Relaxed structures: Cd7HgS8

In Cd7HgS8, every S atom was replaced by Se or Te. Each began in the structure of Cd7HgS8, and the atoms and the lattice relaxed within its symmetry.

Cd7HgS8 (P3m1), relaxed in PBEsol:
{"group": "P3m1", "cell": {"a": 4.129, "c": 26.864}, "sites": [["Cd", "1b", "1/3", "2/3", 0.0005], ["Cd", "1b", "1/3", "2/3", 0.25], ["Cd", "1b", "1/3", "2/3", 0.4995], ["Cd", "1c", "2/3", "1/3", 0.1253], ["Cd", "1c", "2/3", "1/3", 0.3747], ["Cd", "1c", "2/3", "1/3", 0.6241], ["Cd", "1c", "2/3", "1/3", 0.8757], ["Hg", "1b", "1/3", "2/3", 0.7505], ["S", "1b", "1/3", "2/3", 0.0946], ["S", "1b", "1/3", "2/3", 0.3441], ["S", "1b", "1/3", "2/3", 0.5936], ["S", "1b", "1/3", "2/3", 0.8452], ["S", "1c", "2/3", "1/3", 0.2193], ["S", "1c", "2/3", "1/3", 0.4688], ["S", "1c", "2/3", "1/3", 0.7183], ["S", "1c", "2/3", "1/3", 0.9698]]}

Cd7HgSe8 (P3m1), relaxed in PBEsol:
{"group": "P3m1", "cell": {"a": 4.307, "c": 28.108}, "sites": [["Cd", "1b", "1/3", "2/3", 0.0006], ["Cd", "1b", "1/3", "2/3", 0.2501], ["Cd", "1b", "1/3", "2/3", 0.4996], ["Cd", "1c", "2/3", "1/3", 0.1254], ["Cd", "1c", "2/3", "1/3", 0.3749], ["Cd", "1c", "2/3", "1/3", 0.6243], ["Cd", "1c", "2/3", "1/3", 0.8758], ["Hg", "1b", "1/3", "2/3", 0.7505], ["Se", "1b", "1/3", "2/3", 0.0945], ["Se", "1b", "1/3", "2/3", 0.344], ["Se", "1b", "1/3", "2/3", 0.5935], ["Se", "1b", "1/3", "2/3", 0.845], ["Se", "1c", "2/3", "1/3", 0.2192], ["Se", "1c", "2/3", "1/3", 0.4687], ["Se", "1c", "2/3", "1/3", 0.7183], ["Se", "1c", "2/3", "1/3", 0.9697]]}

Cd7HgTe8 (P3m1), relaxed in PBEsol:
{"group": "P3m1", "cell": {"a": 4.586, "c": 30.06}, "sites": [["Cd", "1b", "1/3", "2/3", 0.0005], ["Cd", "1b", "1/3", "2/3", 0.2503], ["Cd", "1b", "1/3", "2/3", 0.5001], ["Cd", "1c", "2/3", "1/3", 0.1254], ["Cd", "1c", "2/3", "1/3", 0.3752], ["Cd", "1c", "2/3", "1/3", 0.625], ["Cd", "1c", "2/3", "1/3", 0.8754], ["Hg", "1b", "1/3", "2/3", 0.7504], ["Te", "1b", "1/3", "2/3", 0.0941], ["Te", "1b", "1/3", "2/3", 0.3439], ["Te", "1b", "1/3", "2/3", 0.5938], ["Te", "1b", "1/3", "2/3", 0.8443], ["Te", "1c", "2/3", "1/3", 0.219], ["Te", "1c", "2/3", "1/3", 0.4688], ["Te", "1c", "2/3", "1/3", 0.7187], ["Te", "1c", "2/3", "1/3", 0.9691]]}

Cd7HgSe8 (P3m1), held on the lattice of Cd7HgS8, relaxed in r2SCAN:
{"group": "P3m1", "cell": {"a": 4.169, "c": 27.095}, "sites": [["Cd", "1b", "1/3", "2/3", 0.0006], ["Cd", "1b", "1/3", "2/3", 0.25], ["Cd", "1b", "1/3", "2/3", 0.4994], ["Cd", "1c", "2/3", "1/3", 0.1253], ["Cd", "1c", "2/3", "1/3", 0.3747], ["Cd", "1c", "2/3", "1/3", 0.624], ["Cd", "1c", "2/3", "1/3", 0.8758], ["Hg", "1b", "1/3", "2/3", 0.7507], ["Se", "1b", "1/3", "2/3", 0.0946], ["Se", "1b", "1/3", "2/3", 0.344], ["Se", "1b", "1/3", "2/3", 0.5935], ["Se", "1b", "1/3", "2/3", 0.8454], ["Se", "1c", "2/3", "1/3", 0.2193], ["Se", "1c", "2/3", "1/3", 0.4688], ["Se", "1c", "2/3", "1/3", 0.7181], ["Se", "1c", "2/3", "1/3", 0.9699]]}

Cd7HgSe8 (P3m1), held on the lattice of Cd7HgS8, relaxed in PBEsol:
{"group": "P3m1", "cell": {"a": 4.129, "c": 26.864}, "sites": [["Cd", "1b", "1/3", "2/3", 0.0006], ["Cd", "1b", "1/3", "2/3", 0.25], ["Cd", "1b", "1/3", "2/3", 0.4994], ["Cd", "1c", "2/3", "1/3", 0.1253], ["Cd", "1c", "2/3", "1/3", 0.3747], ["Cd", "1c", "2/3", "1/3", 0.6239], ["Cd", "1c", "2/3", "1/3", 0.8759], ["Hg", "1b", "1/3", "2/3", 0.7507], ["Se", "1b", "1/3", "2/3", 0.0946], ["Se", "1b", "1/3", "2/3", 0.344], ["Se", "1b", "1/3", "2/3", 0.5934], ["Se", "1b", "1/3", "2/3", 0.8454], ["Se", "1c", "2/3", "1/3", 0.2193], ["Se", "1c", "2/3", "1/3", 0.4687], ["Se", "1c", "2/3", "1/3", 0.718], ["Se", "1c", "2/3", "1/3", 0.9699]]}
